Relaxed structures: NiCu4

Biaxial strain was applied to NiCu4 in the (001) plane. Positive strain is tensile. Indices refer to the conventional cell of the ordered crystal (C2/m). On the cubic axes of the simpler crystal in which Ni and Cu aren't told apart, (001) is of the type {311}. The atoms and the rest of the lattice relaxed, so that the only stress is the imposed one.

NiCu4 (C2/m), relaxed in WC (SIESTA):
{"group": "C2/m", "cell": {"a": 8.286, "b": 2.496, "c": 6.127, "beta": 119.5}, "sites": [["Cu", "4i", 0.0982, 0.5, 0.3958], ["Cu", "4i", 0.2022, 0, 0.8014], ["Ni", "2a", 0, 0, 0]]}

NiCu4 (C2/m), -3% biaxial strain in the (001) plane, relaxed in PBE (VASP):
{"group": "C2/m", "cell": {"a": 8.196, "b": 2.474, "c": 6.303, "beta": 116.84}, "sites": [["Cu", "4i", 0.098, 0.5, 0.3955], ["Cu", "4i", 0.2024, 0, 0.8021], ["Ni", "2a", 0, 0, 0]]}

NiCu4 (C2/m), -3% biaxial strain in the (001) plane, relaxed in WC (SIESTA):
{"group": "C2/m", "cell": {"a": 8.038, "b": 2.422, "c": 6.175, "beta": 116.46}, "sites": [["Cu", "4i", 0.0985, 0.5, 0.3966], ["Cu", "4i", 0.2018, 0, 0.8015], ["Ni", "2a", 0, 0, 0]]}

NiCu4 (C2/m), -1.5% biaxial strain in the (001) plane, relaxed in PBE (VASP):
{"group": "C2/m", "cell": {"a": 8.322, "b": 2.512, "c": 6.267, "beta": 118.12}, "sites": [["Cu", "4i", 0.098, 0.5, 0.3954], ["Cu", "4i", 0.2024, 0, 0.8019], ["Ni", "2a", 0, 0, 0]]}

NiCu4 (C2/m), -1.5% biaxial strain in the (001) plane, relaxed in WC (SIESTA):
{"group": "C2/m", "cell": {"a": 8.162, "b": 2.459, "c": 6.144, "beta": 117.92}, "sites": [["Cu", "4i", 0.0982, 0.5, 0.3959], ["Cu", "4i", 0.2021, 0, 0.8015], ["Ni", "2a", 0, 0, 0]]}

NiCu4 (C2/m), +1.5% biaxial strain in the (001) plane, relaxed in PBE (VASP):
{"group": "C2/m", "cell": {"a": 8.576, "b": 2.589, "c": 6.24, "beta": 121.24}, "sites": [["Cu", "4i", 0.0982, 0.5, 0.3954], ["Cu", "4i", 0.2024, 0, 0.8015], ["Ni", "2a", 0, 0, 0]]}

NiCu4 (C2/m), +1.5% biaxial strain in the (001) plane, relaxed in WC (SIESTA):
{"group": "C2/m", "cell": {"a": 8.411, "b": 2.534, "c": 6.126, "beta": 121.45}, "sites": [["Cu", "4i", 0.0983, 0.5, 0.3963], ["Cu", "4i", 0.2021, 0, 0.8012], ["Ni", "2a", 0, 0, 0]]}

NiCu4 (C2/m), +3% biaxial strain in the (001) plane, relaxed in PBE (VASP):
{"group": "C2/m", "cell": {"a": 8.705, "b": 2.627, "c": 6.251, "beta": 123.28}, "sites": [["Cu", "4i", 0.0982, 0.5, 0.3956], ["Cu", "4i", 0.2026, 0, 0.8015], ["Ni", "2a", 0, 0, 0]]}

NiCu4 (C2/m), +3% biaxial strain in the (001) plane, relaxed in WC (SIESTA):
{"group": "C2/m", "cell": {"a": 8.54, "b": 2.572, "c": 6.154, "beta": 124.07}, "sites": [["Cu", "4i", 0.099, 0.5, 0.3969], ["Cu", "4i", 0.2015, 0, 0.801], ["Ni", "2a", 0, 0, 0]]}

NiCu4 (C2/m), +3% biaxial strain in the (001) plane, other dimensions held, relaxed in PBE (VASP):
{"group": "C2/m", "cell": {"a": 8.702, "b": 2.627, "c": 6.292, "beta": 120.28}, "sites": [["Cu", "4i", 0.0976, 0.5, 0.3946], ["Cu", "4i", 0.203, 0, 0.8019], ["Ni", "2a", 0, 0, 0]]}

NiCu4 (C2/m), +3% biaxial strain in the (001) plane, other dimensions held, relaxed in WC (SIESTA):
{"group": "C2/m", "cell": {"a": 8.534, "b": 2.572, "c": 6.173, "beta": 120.22}, "sites": [["Cu", "4i", 0.0977, 0.5, 0.3949], ["Cu", "4i", 0.2025, 0, 0.8014], ["Ni", "2a", 0, 0, 0]]}
